Relaxed structures: Ni3Te2

Films of Ni3Te2 were cut with (001), (010) or (100) faces. Each has the bulk's composition, and bare surfaces. The in-plane lattice was held at the bulk's, and all atoms relaxed.

Ni3Te2 (P21/m), relaxed in r2SCAN:
{"group": "P2_1/m", "cell": {"a": 6.073, "b": 3.788, "c": 7.535, "beta": 91.05}, "sites": [["Ni", "2e", 0.0089, 0.25, 0.126], ["Ni", "2e", 0.0095, 0.75, 0.3729], ["Ni", "2e", 0.2891, 0.75, 0.6339], ["Te", "2e", 0.2734, 0.25, 0.8779], ["Te", "2e", 0.2862, 0.25, 0.3826]]}

The (001) surface of Ni3Te2 (P21/m), 15.2 Å film, relaxed in PBE:
20
Lattice="6.125 0 0 0 3.8196 0 0 0 26.3231" pbc="T T F"
Te 4.521 2.865 6.365
Ni 5.983 0.955 6.757
Ni 6.082 2.865 8.429
Te 1.687 0.955 8.458
Ni 4.205 0.955 8.533
Ni 6.007 0.955 10.335
Te 4.239 2.865 10.298
Ni 1.659 2.865 10.384
Ni 5.913 2.865 12.227
Te 1.546 0.955 12.251
Ni 5.959 0.955 14.096
Te 4.201 2.865 14.072
Ni 4.089 0.955 15.939
Te 1.509 0.955 16.025
Ni 5.865 2.865 15.988
Ni 1.543 2.865 17.79
Ni 5.79 0.955 17.894
Te 4.061 2.865 17.865
Ni 5.89 2.865 19.566
Te 1.226 0.955 19.958

The (001) surface of Ni3Te2 (P21/m), 15.2 Å film, relaxed in r2SCAN:
20
Lattice="6.0722 0 0 0 3.788 0 0 0 26.3231" pbc="T T F"
Te 4.455 2.841 6.403
Ni 5.888 0.947 6.825
Te 1.643 0.947 8.479
Ni 6 2.841 8.463
Ni 4.137 0.947 8.584
Ni 5.94 0.947 10.337
Te 4.19 2.841 10.319
Ni 1.631 2.841 10.39
Te 1.505 0.947 12.243
Ni 5.848 2.841 12.218
Ni 5.923 0.947 14.105
Te 4.193 2.841 14.08
Ni 4.067 0.947 15.933
Te 1.508 0.947 16.004
Ni 5.83 2.841 15.986
Ni 1.561 2.841 17.739
Te 4.055 2.841 17.844
Ni 5.77 0.947 17.86
Ni 5.882 2.841 19.498
Te 1.243 0.947 19.92

The (010) surface of Ni3Te2 (P21/m), 11.5 Å film, relaxed in PBE:
30
Lattice="7.5775 -0.0001 0 -0.1526 6.1231 0 0 0 22.5489" pbc="T T F"
Te 4.61 4.338 6.277
Te 0.903 4.549 6.444
Ni 2.846 6.046 6.686
Ni 4.728 1.858 6.907
Ni 6.439 5.772 7.016
Te 2.798 1.784 8.438
Te 6.702 1.758 8.413
Ni 0.994 0.056 8.455
Ni 2.6 4.291 8.49
Ni 4.527 5.989 8.459
Ni 4.803 1.757 10.232
Te 4.566 4.327 10.323
Ni 6.464 6.069 10.284
Ni 2.832 0.07 10.363
Te 0.795 4.44 10.359
Te 6.63 1.683 12.19
Te 2.859 1.796 12.226
Ni 4.593 6.053 12.186
Ni 0.961 0.054 12.265
Ni 2.622 4.366 12.317
Ni 2.898 0.134 14.089
Ni 4.824 1.832 14.059
Te 4.627 4.34 14.111
Te 0.723 4.365 14.136
Ni 6.431 6.067 14.094
Ni 0.985 0.351 15.532
Ni 2.697 4.265 15.642
Ni 4.578 0.077 15.863
Te 6.522 1.575 16.105
Te 2.815 1.786 16.272

The (010) surface of Ni3Te2 (P21/m), 11.5 Å film, relaxed in r2SCAN:
30
Lattice="7.5359 0.0254 0 -0.1312 6.0708 0 0 0 22.5489" pbc="T T F"
Te 4.619 4.311 6.299
Te 0.932 4.512 6.486
Ni 2.867 5.987 6.741
Ni 4.694 1.854 6.959
Ni 6.43 5.706 7.092
Te 6.66 1.747 8.43
Ni 0.998 0.065 8.481
Te 2.783 1.774 8.458
Ni 2.597 4.26 8.525
Ni 4.523 5.949 8.482
Ni 4.779 1.763 10.238
Te 4.558 4.313 10.329
Ni 6.435 6.032 10.289
Ni 2.826 0.086 10.367
Te 0.816 4.43 10.37
Te 6.588 1.666 12.179
Te 2.847 1.783 12.22
Ni 4.578 6.01 12.181
Ni 0.97 0.064 12.26
Ni 2.626 4.333 12.311
Ni 4.808 1.836 14.024
Ni 2.882 0.147 14.067
Te 0.745 4.35 14.119
Te 4.621 4.322 14.091
Ni 6.407 6.031 14.068
Ni 0.975 0.391 15.457
Ni 2.711 4.242 15.59
Ni 4.538 0.109 15.808
Te 6.473 1.584 16.063
Te 2.786 1.785 16.25

The (100) surface of Ni3Te2 (P21/m), 12.2 Å film, relaxed in PBE:
20
Lattice="3.8196 0 0 0 7.5775 0 0 0 22.6532" pbc="T T F"
Te 2.865 4.467 6.45
Te 2.865 0.866 6.514
Ni 0.955 2.667 6.717
Ni 2.865 6.476 8.133
Ni 0.955 4.658 8.214
Ni 0.955 0.746 8.308
Ni 2.865 2.647 8.392
Te 0.955 2.701 10.045
Ni 2.865 4.647 10.014
Te 0.955 6.477 9.963
Ni 0.955 2.473 12.639
Te 2.865 4.419 12.608
Te 2.865 0.642 12.69
Ni 0.955 4.472 14.262
Ni 2.865 6.374 14.345
Ni 2.865 2.461 14.439
Ni 0.955 0.644 14.52
Ni 2.865 4.452 15.936
Te 0.955 6.254 16.139
Te 0.955 2.653 16.204

The (100) surface of Ni3Te2 (P21/m), 12.2 Å film, relaxed in r2SCAN:
20
Lattice="3.788 0 0 0 7.5359 0 0 0 22.6532" pbc="T T F"
Te 2.841 4.423 6.485
Te 2.841 0.842 6.577
Ni 0.947 2.635 6.768
Ni 0.947 4.605 8.238
Ni 2.841 6.408 8.153
Ni 0.947 0.738 8.342
Ni 2.841 2.635 8.418
Te 0.947 2.676 10.046
Ni 2.841 4.612 10.033
Te 0.947 6.422 9.951
Ni 0.947 2.469 12.62
Te 2.841 4.404 12.607
Te 2.841 0.659 12.703
Ni 0.947 4.446 14.236
Ni 2.841 6.343 14.311
Ni 2.841 2.476 14.415
Ni 0.947 0.672 14.5
Ni 2.841 4.446 15.885
Te 0.947 6.239 16.076
Te 0.947 2.657 16.168
